Orthorhombic BaSrIn2 from first principles

This crystal was built from BaSrAl2 (Cmcm) by replacing Al by In.

We optimised the atoms and lattice with plane-wave r2SCAN in VASP, keeping the symmetry. For comparison we relaxed it with PBEsol (GPAW) and the machine-learned potential PET-MAD-S 1.6.

Computing times, on virtual CPUs of a shared AMD EPYC server
Method | k-points | One run
r2SCAN (VASP) | 8×5×8 | not given
PBEsol (GPAW) | 8×5×8 | 6 min on 8 CPUs
v2-sregTM (VASP) | 8×5×8 | not given
HSE06 (VASP) | 5×3×5 | not given
PET-MAD-S 1.6 | n/a | under 1 s on 1 CPU
One run is the wall time to compute the 8-atom cell from scratch, at fixed geometry with those k-points, plus any analysis of its bands, orbitals and charges, which differs between methods.

A machine-learned potential finds that this structure, once disturbed, distorts and gains at least 8 meV per atom.

The crystal is orthorhombic (Cmcm). Its primitive cell in extended XYZ format, in Å:
8
Lattice="4.875 0 0 0 0 8.3638 2.4375 -8.884 0" pbc="T T T"
In 2.438 -4.432 0.694
In 4.875 -4.452 7.669
In 4.875 -4.452 4.876
In 2.438 -4.432 3.488
Sr 2.438 -2.214 6.273
Sr 4.875 -6.67 2.091
Ba 2.438 -6.943 6.273
Ba 4.875 -1.941 2.091

Property | Method and value
Formation energy (eV/atom) | r2SCAN gives −0.434, PBEsol gives −0.317, PET-MAD-S 1.6 gives −0.458
Volume per atom (Å³) | r2SCAN gives 45.28, PBEsol gives 42.73, PET-MAD-S 1.6 gives 45.29
Bulk modulus (GPa) | PET-MAD-S 1.6 gives 25

It has no band gap in r2SCAN.

At 0 K, PET-MAD-S 1.6 finds no imaginary vibration in a supercell of 32 atoms.